Crystal record: VNi2Pb (Fm-3m)

The starting structure is that of Ni2MnSn (Fm-3m), with Mn replaced by V and Sn replaced by Pb.

How was it computed?
VASP relaxed the cell in PBE, with PBE PAW potentials (V_sv, Ni, Pb_d), a 500 eV cutoff, Gaussian smearing of 0.1 eV. A copy was also relaxed with the machine-learned potential PET-OMat-S.

Computing times, on virtual CPUs of a shared server
Method | k-points | One run
PBE (VASP) | 11×11×11 | 2.9 min on 2 CPUs
PET-OMat-S | n/a | under 1 s on 1 CPU
One run is the wall time to compute the 4-atom cell from scratch, at fixed geometry with those k-points, plus any analysis of its bands, orbitals and charges, which differs between methods.

A machine-learned potential finds that this structure, once disturbed, distorts and gains at least 24 meV per atom. The density of states is a broadened average over interpolated bands, and can be 20% or more from the value at the Fermi level itself. Bulk VNi2Pb was computed with parallel spins. At its relaxed geometry under PBE, one antiparallel start ends within 15 meV per magnetic atom, so the true order is left open.

Where are the atoms?
data_VNi2Pb
_symmetry_space_group_name_H-M 'Fm-3m'
_symmetry_Int_Tables_number 225
_cell_length_a 6.172
_cell_length_b 6.172
_cell_length_c 6.172
_cell_angle_alpha 90
_cell_angle_beta 90
_cell_angle_gamma 90
loop_
_atom_site_label
_atom_site_fract_x
_atom_site_fract_y
_atom_site_fract_z
V1 0 0 0
Ni1 0.25 0.25 0.25
Pb1 0 0 0.5

What does the calculation predict?
Property | Method and value
Formation energy (eV/atom) | PBE gives 0.212, PET-OMat-S gives 0.221
Spin moment per atom (μB) | PBE gives 0.36
Volume per atom (Å³) | PBE gives 14.70, PET-OMat-S gives 14.54
Density of states at E_F (states/eV per atom) | PBE gives 1.45

It has no band gap in PBE, and the states at the Fermi level are mainly V d and Ni d. In Quantum ESPRESSO, PBE gives a spin moment per atom of 0.49 μB.

What is known of its stability?
At 0 K, PET-OMat-S finds almost no stiffness against one strain. In PBE it is unstable against its elements.